Computed properties of Y2Co4AlGa3 (Amm2)

This crystal was derived from YRh2Ga2 (I4/mmm) by replacing 25% of the Ga by Al in an ordered pattern, then replacing Rh by Co.

How was it computed?
We optimised the atoms and lattice with plane-wave r2SCAN, keeping the symmetry. For comparison we relaxed it with the hybrid HSE06 and PBEsol.

Computing times, on virtual CPUs of a shared AMD EPYC server
Method | k-points | One run
r2SCAN | 6×6×5 | 82 s on 1 CPU
PBEsol | 6×6×5 | 62 s on 1 CPU
r2SCAN+rVV10 | 6×6×5 | 66 s on 1 CPU
HSEsol | 6×6×5 | 86 s on 6 CPUs
HSE06 | 6×6×5 | 74 s on 6 CPUs
One run is the wall time to compute the 10-atom cell from scratch, at fixed geometry with those k-points, plus any analysis of its bands, orbitals and charges, which differs between methods.

The properties listed below are for a state with no moment on Co. HSE06 tends to make a metal's bands too wide and its moments too large, so a GGA is often nearer to measurement. The density of states is a broadened average over interpolated bands, and can be 20% or more from the value at the Fermi level itself.

What does the calculation predict?
Formation energy (eV/atom): r2SCAN gives −0.357, HSE06 gives −0.240, PBEsol gives −0.435
Volume per atom (Å³): r2SCAN gives 15.92, HSE06 gives 15.94, PBEsol gives 15.61
Bulk modulus (GPa): PBEsol gives 124
Density of states at E_F (states/eV per atom): r2SCAN gives 0.56, HSE06 gives 0.37, PBEsol gives 0.63
Shear modulus (GPa): PBEsol gives 46
Debye temperature from elasticity (K): PBEsol gives 345

It has no band gap in r2SCAN, and the states at the Fermi level are mainly Co d and Y d. It has none in HSEsol or HSE06 either.

What is known of its stability?
At 0 K, r2SCAN finds no imaginary vibration at the zone centre.

Where are the atoms?
The crystal is orthorhombic (Amm2). Its primitive cell in POSCAR format:
Y2Co4AlGa3
1.0
2.0225 -2.0225 -4.865
-2.0225 2.0225 -4.865
4.0442 4.0442 0
Al Ga Y Co
1 3 2 4
Direct
0.6447 0.6447 0
0.1238 0.1238 0.5
0.375 0.375 0
0.8595 0.8595 0.5
0.9938 0.9938 0
0.5049 0.5049 0.5
0.011 0.4881 0.7487
0.4881 0.011 0.2513
0.011 0.4881 0.2513
0.4881 0.011 0.7487